Magnetic moments of CrNiB3 (Cmcm)

The starting structure is that of VCoB3 (Cmcm), with V replaced by Cr, and Co replaced by Ni.

VASP relaxed the atoms and the lattice in PBE, with PBE PAW potentials (B, Cr_pv, Ni_pv), a 520 eV cutoff, Gaussian smearing of 0.1 eV and 9×9×9 k-points along the computed cell's own vectors. The spins are collinear and spin–orbit coupling is left out, so no moment has an orbital part. An atom's moment is the part within a sphere round it, so the atoms' moments needn't add up to the cell's. In a test, such moments on V to Ni lay typically 0.2 to 0.4 μB from measured ordered moments. In a test, a search of spin orders like the one below ended with antiparallel spins for three in four known antiferromagnets, and with parallel ones for seven in eight ferromagnets.

Computing times, on virtual CPUs of a shared Intel Xeon server
Method | k-points | Work | Runs | Total CPU time
PBE (VASP) | 9×9×9 | 1 cell of 10 atoms, relaxed | 12 | 4.7 h
A total includes any relaxation, mostly from another method's geometry, and further runs for band edges, spin states, other properties or references, whose cells and meshes can differ.

The PBE formation energy is against the pure elements, each relaxed by the same method, and has no fitted corrections. In a test on known compounds, such values lay typically 0.05 eV per atom from measured enthalpies, and over 0.18 in one case of ten. It doesn't show whether the crystal is stable against other compounds.

Property | Method and value
Net spin moment of the 10-atom cell | PBE gives 0.00 μB
Formation energy | PBE gives −0.320 eV/atom
Volume | PBE gives 7.83 Å³ per atom

In PBE the state given has antiparallel spins that cancel, and no gap or one of under 0.1 eV. Its spins started with sizes of 3 μB on Cr and 1.5 μB on Ni. The crystal was first relaxed from a start with parallel spins, and two other patterns of signs were then tried at that geometry. The lower lay 7 meV per atom of Cr or Ni below the first state, so it was relaxed in its turn and is the one given. The first had no atom with a moment of 0.1 μB or more, with a net moment of 0.02 μB for this cell. So small a difference leaves the true order open. The relaxation kept the symmetry of the atoms and their starting spins. Any distortions of under 0.02 Å were then averaged out.

The crystal is orthorhombic (Cmcm). Its 10-atom cell in POSCAR format:
CrNiB3
1.0
0 0 -2.9487
-3.0269 0 0
-1.5135 8.7671 0
B Cr Ni
6 2 2
Direct
0.75 0.6219 0.7561
0.25 0.3781 0.2439
0.75 0.5246 0.9507
0.25 0.4754 0.0493
0.25 0.6739 0.6521
0.75 0.3261 0.3479
0.75 0.9298 0.1405
0.25 0.0702 0.8595
0.75 0.2057 0.5885
0.25 0.7943 0.4115

Spin moments in μB, in the same order of atoms:
PBE: 0.02 −0.02 0.01 −0.01 0.01 −0.01 1.18 −1.18 −0.05 0.05